Relaxed structures: WMo2Al8

In WMo2Al8, every Mo atom was replaced by Cu, Ru or Ta. Each began in the structure of WMo2Al8, and the atoms and the lattice relaxed within its symmetry.

WMo2Al8 (C2/m), relaxed in PBEsol (Quantum ESPRESSO):
{"group": "C2/m", "cell": {"a": 9.139, "b": 3.631, "c": 10.002, "beta": 100.91}, "sites": [["Al", "4i", 0.0396, 0.5, 0.8194], ["Al", "4i", 0.132, 0.5, 0.4581], ["Al", "4i", 0.1859, 0, 0.2769], ["Al", "4i", 0.2274, 0.5, 0.0898], ["Mo", "4i", 0.0951, 0, 0.6587], ["W", "2a", 0, 0, 0]]}

WCu2Al8 (C2/m), relaxed in PBEsol (Quantum ESPRESSO):
{"group": "C2/m", "cell": {"a": 9.294, "b": 3.616, "c": 10.229, "beta": 110.08}, "sites": [["Al", "4i", 0.0314, 0.5, 0.8124], ["Al", "4i", 0.1264, 0.5, 0.4528], ["Al", "4i", 0.2007, 0, 0.2746], ["Al", "4i", 0.2368, 0.5, 0.092], ["Cu", "4i", 0.0974, 0, 0.6256], ["W", "2a", 0, 0, 0]]}

WTa2Al8 (C2/m), relaxed in PBEsol (Quantum ESPRESSO):
{"group": "C2/m", "cell": {"a": 9.283, "b": 3.771, "c": 9.92, "beta": 102.08}, "sites": [["Al", "4i", 0.036, 0.5, 0.8203], ["Al", "4i", 0.1349, 0.5, 0.4531], ["Al", "4i", 0.1892, 0, 0.2715], ["Al", "4i", 0.2304, 0.5, 0.0893], ["Ta", "4i", 0.0871, 0, 0.6465], ["W", "2a", 0, 0, 0]]}

WCu2Al8 (C2/m), held on the lattice of WMo2Al8, relaxed in r2SCAN (VASP):
{"group": "C2/m", "cell": {"a": 9.15, "b": 3.638, "c": 10.023, "beta": 100.97}, "sites": [["Al", "4i", 0.0439, 0.5, 0.8108], ["Al", "4i", 0.1321, 0.5, 0.4586], ["Al", "4i", 0.183, 0, 0.2731], ["Al", "4i", 0.2271, 0.5, 0.0874], ["Cu", "4i", 0.0979, 0, 0.6385], ["W", "2a", 0, 0, 0]]}

WCu2Al8 (C2/m), held on the lattice of WMo2Al8, relaxed in PBEsol (Quantum ESPRESSO):
{"group": "C2/m", "cell": {"a": 9.139, "b": 3.631, "c": 10.002, "beta": 100.92}, "sites": [["Al", "4i", 0.0453, 0.5, 0.8108], ["Al", "4i", 0.1313, 0.5, 0.4593], ["Al", "4i", 0.1801, 0, 0.2721], ["Al", "4i", 0.2264, 0.5, 0.0871], ["Cu", "4i", 0.1054, 0, 0.6427], ["W", "2a", 0, 0, 0]]}
